Monoclinic Ba2CN2BrI from first principles

The starting structure is a calculated one from the Open Quantum Materials Database.

How was it computed?
Structure relaxed by r2SCAN in our DFT code. Also run on that structure: the hybrid HSE06 (our DFT code). Relaxed separately: PBEsol (our DFT code) and the machine-learned potential MACE-MPA-0+D3(BJ).

Computing times, on virtual CPUs of a shared AMD EPYC server
Method | k-points | One run
r2SCAN (our DFT code) | 6×6×3 | 64 s on 1 CPU
PBEsol (our DFT code) | 6×6×3 | 33 s on 1 CPU
SCAN (GPAW) | 6×6×3 | not given
HSE06 (our DFT code) | 4×4×2 | 58 s on 1 CPU
PBE0 (our DFT code) | 4×4×2 | 71 s on 1 CPU
HSE06+BSE (VASP) | 6×6×3 | not given
MACE-MPA-0+D3(BJ) | n/a | under 1 s on 1 CPU
One run is the wall time to compute the 7-atom cell from scratch, at fixed geometry with those k-points, plus any analysis of its bands, orbitals and charges, which differs between methods. The time of a method with +BSE in its name includes its semilocal bands and screening, but not the run whose gap it borrows.

Spin-orbit coupling is left out of the properties listed below, though the crystal holds I. The formation energy's elemental references include the Br2 molecule, diamond-cubic C and the I2 molecule.

Where are the atoms?
The crystal is monoclinic (Cm). Its primitive cell in POSCAR format:
Ba2CN2BrI
1.0
5.2 -2.357 0.002
5.2 2.357 0.002
-0.798 0 8.3704
C N Br I Ba
1 2 1 1 2
Direct
0.3254 0.3254 0.2023
0.4366 0.4366 0.1626
0.2142 0.2142 0.2416
0.9554 0.9554 0.5204
0.6879 0.6879 0.8354
0.001 0.001 0.0145
0.646 0.646 0.4067

What is known of its stability?
At 0 K, r2SCAN finds no imaginary vibration at the zone centre.

What does the calculation predict?
Property | r2SCAN | HSE06 | PBEsol | MACE-MPA-0+D3(BJ)
Band gap (eV) | 4.29 | 4.91 | 3.85 | n/a
Formation energy (eV/atom) | −1.617 | n/a | −1.441 | −1.552
Volume per atom (Å³) | 29.31 | n/a | 27.73 | 28.33
Mean static permittivity | 8.5 | n/a | 9.5 | n/a
Bulk modulus (GPa) | n/a | n/a | 24 | 37
Long-wavelength refractive index | 1.81 | n/a | 1.91 | n/a
Shear modulus (GPa) | n/a | n/a | 8 | 9
Debye temperature from elasticity (K) | n/a | n/a | 146 | 159
Highest TO phonon at Γ (cm⁻¹) | 2000 | n/a | 1982 | 2022

In r2SCAN the gap is indirect; the valence edge is mainly N p. Excitons were added by the Bethe-Salpeter equation (HSE06+BSE, in VASP), on PBEsol bands moved rigidly to the gap of HSE06. In tests, such excitons' binding energies lay up to 35% above those of published calculations. The ions are held still. In a polar crystal their screening weakens the real binding, at times severalfold if it is well under 1 eV. The equation's k-mesh and limited bands can put its refractive index 5% off, or 10% near the absorption edge. HSE06's gap is often 1 to 3 eV too narrow in a wide-gap crystal, and about 1 eV in a thin film, which puts the excitons too low by as much, and an index up to 15% too high. In HSE06+BSE, the lowest direct exciton's binding energy is 1.18 eV, the lowest bright exciton's energy is 4.42 eV and the mean refractive index at 589 nm is 2.03. The binding energy counts from the smallest direct gap, and that exciton is dark or weak.